Relaxed structures: Co3RhAl4

Biaxial strain was applied to Co3RhAl4 in the (110) plane. Positive strain is tensile. The atoms and the rest of the lattice relaxed, so that the only stress is the imposed one.

Co3RhAl4 (Im-3m), -0.75% biaxial strain in the (110) plane, relaxed in PBE (VASP):
{"group": "Fmmm", "cell": {"a": 5.75, "b": 8.131, "c": 8.229}, "sites": [["Al", "8d", 0.25, 0, 0.25], ["Al", "8e", 0.25, 0.25, 0], ["Co", "4a", 0, 0, 0], ["Co", "8c", 0, 0.25, 0.25], ["Rh", "4b", 0, 0, 0.5]]}

Co3RhAl4 (Im-3m), -1.5% biaxial strain in the (110) plane, relaxed in PBE (VASP):
{"group": "Fmmm", "cell": {"a": 5.706, "b": 8.07, "c": 8.266}, "sites": [["Al", "8d", 0.25, 0, 0.25], ["Al", "8e", 0.25, 0.25, 0], ["Co", "4b", 0, 0, 0.5], ["Co", "8c", 0, 0.25, 0.25], ["Rh", "4a", 0, 0, 0]]}

Co3RhAl4 (Im-3m), -2.25% biaxial strain in the (110) plane, relaxed in PBE (VASP):
{"group": "Fmmm", "cell": {"a": 5.663, "b": 8.008, "c": 8.302}, "sites": [["Al", "8d", 0.25, 0, 0.25], ["Al", "8e", 0.25, 0.25, 0], ["Co", "4a", 0, 0, 0], ["Co", "8c", 0, 0.25, 0.25], ["Rh", "4b", 0, 0, 0.5]]}

Co3RhAl4 (Im-3m), -2.25% biaxial strain in the (110) plane, other dimensions held, relaxed in PBE (VASP):
{"group": "Fmmm", "cell": {"a": 5.663, "b": 8.008, "c": 8.193}, "sites": [["Al", "8d", 0.25, 0, 0.25], ["Al", "8e", 0.25, 0.25, 0], ["Co", "4a", 0, 0, 0], ["Co", "8c", 0, 0.25, 0.25], ["Rh", "4b", 0, 0, 0.5]]}
